Computed properties of PtPbBiO6 (P312)

PtPbBiO6 was built from PtPbAsO6 (P312) by replacing As by Bi.

Method
We optimised the atoms and lattice with plane-wave r2SCAN in our DFT code, keeping the symmetry. For comparison we relaxed it with the hybrid HSE06 (our DFT code), PBEsol (our DFT code) and the machine-learned potential MACE-MPA-0.

Computing times, on virtual CPUs of a shared AMD EPYC server
Method | k-points | One run
r2SCAN (our DFT code) | 7×7×6 | 59 s on 1 CPU
r2SCAN (VASP) | 7×7×6 | not given
PBEsol (our DFT code) | 7×7×6 | 34 s on 1 CPU
r2SCAN+rVV10 (our DFT code) | 7×7×6 | 35 s on 1 CPU
HSE03 (our DFT code) | 7×7×6 | 2 min on 4 CPUs
HSE06 (our DFT code) | 7×7×6 | 94 s on 4 CPUs
MACE-MPA-0 | n/a | under 1 s on 1 CPU
One run is the wall time to compute the 9-atom cell from scratch, at fixed geometry with those k-points, plus any analysis of its bands, orbitals and charges, which differs between methods.

HSE06 tends to make a metal's bands too wide and its moments too large, so a GGA is often nearer to measurement. The density of states is a broadened average over interpolated bands, and can be 20% or more from the value at the Fermi level itself.

Structure
Trigonal, P312 (No. 149), with a = 5.447 Å, c = 4.887 Å
O 6l (0.0206, 0.3735, 0.273)
Bi 1f (2/3, 1/3, 1/2)
Pt 1d (1/3, 2/3, 1/2)
Pb 1a (0, 0, 0)

Properties
Property | r2SCAN | HSE06 | PBEsol | MACE-MPA-0
Formation energy (eV/atom) | −0.860 | −0.649 | −0.832 | −0.957
Volume per atom (Å³) | 13.95 | 13.69 | 14.01 | 14.92
Bulk modulus (GPa) | n/a | 111 | 85 | 50
Density of states at E_F (states/eV per atom) | 0.31 | 0.28 | 0.36 | n/a
Shear modulus (GPa) | n/a | 53 | 43 | 32
Debye temperature from elasticity (K) | n/a | 328 | 295 | 258
Highest phonon at Γ (cm⁻¹) | 562 | 586 | 554 | 496

It has no band gap in r2SCAN, and the states at the Fermi level are mainly O p and Pb s. It has none in HSE03 or HSE06 either. Local-orbital BLYP in the program SIESTA disagrees on the density of states at E_F, giving 0.64 states/eV per atom.

Stability
At 0 K, r2SCAN finds no imaginary vibration at the zone centre.